Crystal record: Ba4Sc2Ni2O9 (Fmmm)

The starting structure is that of Ba4Sc2Cu2O9 (Fmmm), with Cu replaced by Ni.

Method
VASP relaxed the atoms and the lattice in PBE+U, with PBE PAW potentials (O, Sc_sv, Ni_pv, Ba_sv_GW), a 520 eV cutoff, Gaussian smearing of 0.05 eV, U = 6.2 eV on Ni d and 4×4×4 k-points along the computed cell's own vectors. r2SCAN was run once at that geometry, with no U, from the same starting spins. The spins are collinear and spin–orbit coupling is left out, so no moment has an orbital part. An atom's moment is the part within a sphere round it, so the atoms' moments needn't add up to the cell's. In a test, such moments on V to Ni lay typically 0.2 to 0.4 μB from measured ordered moments. In a test, a search of spin orders like the one below ended with antiparallel spins for three in four known antiferromagnets, and with parallel ones for seven in eight ferromagnets.

Computing times, on virtual CPUs of a shared Intel Xeon server
Method | k-points | Work | Runs | Total CPU time
PBE+U (VASP) | 4×4×4 | 1 cell of 17 atoms, relaxed | 7 | 5.1 h
r2SCAN (VASP) | 4×4×4 | 1 cell of 17 atoms, fixed geometry | 1 | 1.8 h
A total includes any relaxation, mostly from another method's geometry, and further runs for band edges, spin states, other properties or references, whose cells and meshes can differ.

The PBE+U formation energy is against the pure elements, each relaxed by the same method but with no U on Ni. It includes the fitted corrections of Wang et al. (2021) that the Materials Project uses: −0.687 eV for each O and −2.541 eV for each Ni. In a test on known compounds, such values lay typically 0.05 eV per atom from measured enthalpies, and over 0.18 in one case of ten. It doesn't show whether the crystal is stable against other compounds.

Structure
The crystal is orthorhombic (Fmmm). Its 17-atom cell in extended XYZ format, in Å:
17
Lattice="0 4.2464 7.8716 4.1669 0 7.8716 4.1669 4.2464 0" pbc="T T T"
O 4.167 6.695 9.602
O 4.167 1.798 9.602
O 4.167 6.695 6.141
O 4.167 1.798 6.141
O 4.167 4.246 11.608
O 4.167 4.246 4.135
O 2.083 2.123 3.936
O 6.25 6.37 11.807
O 4.167 4.246 7.872
Sc 0 2.123 3.936
Sc 4.167 2.123 3.936
Ni 4.167 6.098 7.872
Ni 4.167 2.395 7.872
Ba 2.064 4.246 9.96
Ba 6.27 4.246 9.96
Ba 2.064 4.246 5.783
Ba 6.27 4.246 5.783

Spin moments in μB, in the same order of atoms:
PBE+U: 0.09 −0.09 0.09 −0.09 0.00 0.00 0.00 0.00 0.00 0.00 0.00 1.58 −1.58 0.00 0.00 0.00 0.00
r2SCAN: 0.14 −0.14 0.14 −0.14 0.00 0.00 0.00 0.00 0.00 0.00 0.00 1.33 −1.33 0.00 0.00 0.00 0.00

Results
Property | Method and value
Net spin moment of the 17-atom cell | PBE+U gives 0.00 μB, r2SCAN gives 0.00 μB
Formation energy | PBE+U gives −2.795 eV/atom
Volume | PBE+U gives 16.39 Å³ per atom

In PBE+U the state given has antiparallel spins that cancel, and a gap at the computed k-points. Its spins started with sizes of 3 μB on Ni. The crystal was first relaxed from a start with parallel spins, and one other pattern of signs was then tried at that geometry. That lay 82 meV per atom of Ni below the first state, so it was relaxed in its turn and is the one given. The first had parallel spins, with a net moment of 4.00 μB for this cell. An order that wasn't tried may lie lower. The relaxation kept the symmetry of the atoms and their starting spins. Any distortions of under 0.02 Å were then averaged out.